Relaxed structures: Pt2Si

Biaxial strain was applied to Pt2Si in the (001) plane. Positive strain is tensile. The atoms and the rest of the lattice relaxed, so that the only stress is the imposed one.

Pt2Si (I4/mmm), relaxed in LDA (VASP):
{"group": "I4/mmm", "cell": {"a": 3.914, "c": 5.929}, "sites": [["Pt", "4d", 0, 0.5, 0.25], ["Si", "2a", 0, 0, 0]]}

Pt2Si (I4/mmm), -1% biaxial strain in the (001) plane, relaxed in PBEsol (our DFT code):
{"group": "I4/mmm", "cell": {"a": 3.89, "c": 6.014}, "sites": [["Pt", "4d", 0, 0.5, 0.25], ["Si", "2a", 0, 0, 0]]}

Pt2Si (I4/mmm), -1% biaxial strain in the (001) plane, relaxed in LDA (VASP):
{"group": "I4/mmm", "cell": {"a": 3.875, "c": 6.0}, "sites": [["Pt", "4d", 0, 0.5, 0.25], ["Si", "2a", 0, 0, 0]]}

Pt2Si (I4/mmm), -1% biaxial strain in the (001) plane, relaxed in PBE (SIESTA):
{"group": "I4/mmm", "cell": {"a": 3.938, "c": 6.12}, "sites": [["Pt", "4d", 0, 0.5, 0.25], ["Si", "2a", 0, 0, 0]]}

Pt2Si (I4/mmm), -0.5% biaxial strain in the (001) plane, relaxed in PBEsol (our DFT code):
{"group": "I4/mmm", "cell": {"a": 3.91, "c": 5.978}, "sites": [["Pt", "4d", 0, 0.5, 0.25], ["Si", "2a", 0, 0, 0]]}

Pt2Si (I4/mmm), -0.5% biaxial strain in the (001) plane, relaxed in LDA (VASP):
{"group": "I4/mmm", "cell": {"a": 3.895, "c": 5.964}, "sites": [["Pt", "4d", 0, 0.5, 0.25], ["Si", "2a", 0, 0, 0]]}

Pt2Si (I4/mmm), -0.5% biaxial strain in the (001) plane, relaxed in PBE (SIESTA):
{"group": "I4/mmm", "cell": {"a": 3.957, "c": 6.088}, "sites": [["Pt", "4d", 0, 0.5, 0.25], ["Si", "2a", 0, 0, 0]]}

Pt2Si (I4/mmm), +0.5% biaxial strain in the (001) plane, relaxed in PBEsol (our DFT code):
{"group": "I4/mmm", "cell": {"a": 3.949, "c": 5.908}, "sites": [["Pt", "4d", 0, 0.5, 0.25], ["Si", "2a", 0, 0, 0]]}

Pt2Si (I4/mmm), +0.5% biaxial strain in the (001) plane, relaxed in LDA (VASP):
{"group": "I4/mmm", "cell": {"a": 3.934, "c": 5.893}, "sites": [["Pt", "4d", 0, 0.5, 0.25], ["Si", "2a", 0, 0, 0]]}

Pt2Si (I4/mmm), +0.5% biaxial strain in the (001) plane, relaxed in PBE (SIESTA):
{"group": "I4/mmm", "cell": {"a": 3.997, "c": 6.015}, "sites": [["Pt", "4d", 0, 0.5, 0.25], ["Si", "2a", 0, 0, 0]]}

Pt2Si (I4/mmm), +1% biaxial strain in the (001) plane, relaxed in PBEsol (our DFT code):
{"group": "I4/mmm", "cell": {"a": 3.969, "c": 5.871}, "sites": [["Pt", "4d", 0, 0.5, 0.25], ["Si", "2a", 0, 0, 0]]}

Pt2Si (I4/mmm), +1% biaxial strain in the (001) plane, relaxed in LDA (VASP):
{"group": "I4/mmm", "cell": {"a": 3.953, "c": 5.857}, "sites": [["Pt", "4d", 0, 0.5, 0.25], ["Si", "2a", 0, 0, 0]]}

Pt2Si (I4/mmm), +1% biaxial strain in the (001) plane, relaxed in r2SCAN (our DFT code):
{"group": "I4/mmm", "cell": {"a": 3.983, "c": 5.89}, "sites": [["Pt", "4d", 0, 0.5, 0.25], ["Si", "2a", 0, 0, 0]]}

Pt2Si (I4/mmm), +1% biaxial strain in the (001) plane, relaxed in PBE (SIESTA):
{"group": "I4/mmm", "cell": {"a": 4.017, "c": 5.981}, "sites": [["Pt", "4d", 0, 0.5, 0.25], ["Si", "2a", 0, 0, 0]]}

Pt2Si (I4/mmm), +1% biaxial strain in the (001) plane, other dimensions held, relaxed in PBEsol (our DFT code):
{"group": "I4/mmm", "cell": {"a": 3.969, "c": 5.943}, "sites": [["Pt", "4d", 0, 0.5, 0.25], ["Si", "2a", 0, 0, 0]]}

Pt2Si (I4/mmm), +1% biaxial strain in the (001) plane, other dimensions held, relaxed in LDA (VASP):
{"group": "I4/mmm", "cell": {"a": 3.953, "c": 5.929}, "sites": [["Pt", "4d", 0, 0.5, 0.25], ["Si", "2a", 0, 0, 0]]}

Pt2Si (I4/mmm), +1% biaxial strain in the (001) plane, other dimensions held, relaxed in PBE (SIESTA):
{"group": "I4/mmm", "cell": {"a": 4.017, "c": 6.053}, "sites": [["Pt", "4d", 0, 0.5, 0.25], ["Si", "2a", 0, 0, 0]]}
